Relaxed structures: GeSi3O8

In GeSi3O8, every Ge atom was replaced by C, Ti, Sn or Hf. Each began in the structure of GeSi3O8, and the atoms and the lattice relaxed within its symmetry.

SnSi3O8 (C2), held on the lattice of GeSi3O8, relaxed in PBEsol (VASP):
{"group": "C2", "cell": {"a": 7.115, "b": 7.11, "c": 7.011, "beta": 90.26}, "sites": [["O", "4c", 0.0355, 0.8253, 0.7632], ["O", "4c", 0.0667, 0.1894, 0.6787], ["O", "4c", 0.17, 0.4539, 0.432], ["O", "4c", 0.2147, 0.5276, 0.0565], ["Si", "2b", 0, 0.3186, 0.5], ["Si", "4c", 0.1815, 0.0002, 0.7367], ["Sn", "2a", 0, 0.6889, 0]]}
